Monoclinic Ca2Rh2Fe2AsP3 from first principles

This crystal was derived from CaRuFeP2 (I-4m2) by replacing Ru by Rh, then replacing 25% of the P by As in an ordered pattern.

How was it computed?
PBEsol: plane-wave DFT (GPAW), gave the structure
SevenNet-l3i5: machine-learned potential, relaxed for itself
r2SCAN: meta-GGA DFT (VASP), relaxed for itself

Computing times, on virtual CPUs of a shared Intel Xeon server
Method | k-points | One run
PBEsol (GPAW) | 6×7×7 | 2 min on 6 CPUs
r2SCAN (VASP) | 6×7×7 | not given
SevenNet-l3i5 | n/a | under 1 s on 1 CPU
PBEsol+DMFT (w2dynamics) | 8×6×8 | not given
One run is the wall time to compute the 10-atom cell from scratch, at fixed geometry with those k-points, plus any analysis of its bands, orbitals and charges, which differs between methods. DMFT's k-points and times are for primitive cells, which can have fewer atoms, and one run covers its bands and all the iterations of its loop.

The properties listed below are for a state with no moment on Fe. The formation energy's elemental references include orthorhombic P. The density of states is a broadened average over interpolated bands, and can be 20% or more from the value at the Fermi level itself.

What does the calculation predict?
Property | Method and value
Formation energy (eV/atom) | PBEsol gives −0.865, SevenNet-l3i5 gives −0.838, r2SCAN gives −0.797
Volume per atom (Å³) | PBEsol gives 15.27, SevenNet-l3i5 gives 15.55, r2SCAN gives 15.60
Bulk modulus (GPa) | SevenNet-l3i5 gives 126
Density of states within 0.4 eV of E_F (states/eV per atom) | PBEsol gives 0.57, r2SCAN gives 0.48

It has no band gap in PBEsol, and the states at the Fermi level are mainly Fe d and Rh d. Dynamical mean-field theory (PBEsol+DMFT in w2dynamics; U = 6.6 eV and J = 0.82 eV on Fe d; U = 4.5 eV and J = 0.67 eV on Rh d; a static U of 2 eV on As p and 2 eV on P p) describes the paramagnet at 600 K. Such results depend on U and J, and some true Mott insulators stay metals. The paramagnet is a Fermi liquid. It has a mass enhancement of 1.4 and no large unscreened d moment.

What is known of its stability?
At 0 K, SevenNet-l3i5 finds no imaginary vibration in a supercell of 80 atoms. Its PBEsol energy of mixing from CaRhFeP2 and CaRhFeAs2 in the I-4m2 structure is +4 meV/atom.

Where are the atoms?
The crystal is monoclinic (C2). Its primitive cell in extended XYZ format, in Å:
10
Lattice="-3.9366 3.9243 0 -3.9307 -3.9184 0 1.9654 1.9592 4.9485" pbc="T T T"
As 0 0 3.766
P -3.934 0.003 3.68
P -1.968 1.962 1.226
P -1.965 -1.959 1.335
Ca 0 0 0.009
Ca -3.934 0.003 0.009
Fe -5.872 -0.002 2.447
Fe -1.995 0.008 2.447
Rh -3.917 1.934 2.438
Rh -3.95 -1.928 2.438